Relaxed structures: W2MoO9

A uniaxial stress strained W2MoO9 along [010]. Positive strain is tensile. Indices refer to the conventional cell of the ordered crystal (Cmmm). On the hexagonal axes of the simpler crystal in which Mo and W aren't told apart, [010] is of the type <10-10>. The atoms and the rest of the lattice relaxed, so that the only stress is the imposed one.

W2MoO9 (Cmmm), -2.4% uniaxial strain along [010], relaxed in PBEsol (VASP):
{"group": "Cmmm", "cell": {"a": 7.449, "b": 12.49, "c": 3.807}, "sites": [["Mo", "2b", 0, 0.5, 0], ["O", "2c", 0, 0.5, 0.5], ["O", "4f", 0.25, 0.25, 0.5], ["O", "4i", 0, 0.214, 0], ["O", "8p", 0.1794, 0.3947, 0], ["W", "4e", 0.25, 0.25, 0]]}

W2MoO9 (Cmmm), -1.2% uniaxial strain along [010], relaxed in PBEsol (VASP):
{"group": "Cmmm", "cell": {"a": 7.428, "b": 12.643, "c": 3.805}, "sites": [["Mo", "2b", 0, 0.5, 0], ["O", "2c", 0, 0.5, 0.5], ["O", "4f", 0.25, 0.25, 0.5], ["O", "4i", 0, 0.2141, 0], ["O", "8p", 0.1781, 0.3937, 0], ["W", "4e", 0.25, 0.25, 0]]}

W2MoO9 (Cmmm), +1.2% uniaxial strain along [010], relaxed in PBEsol (VASP):
{"group": "Cmmm", "cell": {"a": 7.388, "b": 12.951, "c": 3.801}, "sites": [["Mo", "2b", 0, 0.5, 0], ["O", "2c", 0, 0.5, 0.5], ["O", "4f", 0.25, 0.25, 0.5], ["O", "4i", 0, 0.2144, 0], ["O", "8p", 0.1759, 0.392, 0], ["W", "4e", 0.25, 0.25, 0]]}

W2MoO9 (Cmmm), +2.4% uniaxial strain along [010], relaxed in PBEsol (VASP):
{"group": "Cmmm", "cell": {"a": 7.371, "b": 13.104, "c": 3.798}, "sites": [["Mo", "2b", 0, 0.5, 0], ["O", "2c", 0, 0.5, 0.5], ["O", "4f", 0.25, 0.25, 0.5], ["O", "4i", 0, 0.2146, 0], ["O", "8p", 0.1751, 0.3912, 0], ["W", "4e", 0.25, 0.25, 0]]}

W2MoO9 (Cmmm), +2.4% uniaxial strain along [010], other dimensions held, relaxed in PBEsol (VASP):
{"group": "Cmmm", "cell": {"a": 7.407, "b": 13.104, "c": 3.803}, "sites": [["Mo", "2b", 0, 0.5, 0], ["O", "2c", 0, 0.5, 0.5], ["O", "4f", 0.25, 0.25, 0.5], ["O", "4i", 0, 0.2152, 0], ["O", "8p", 0.1746, 0.3912, 0], ["W", "4e", 0.25, 0.25, 0]]}
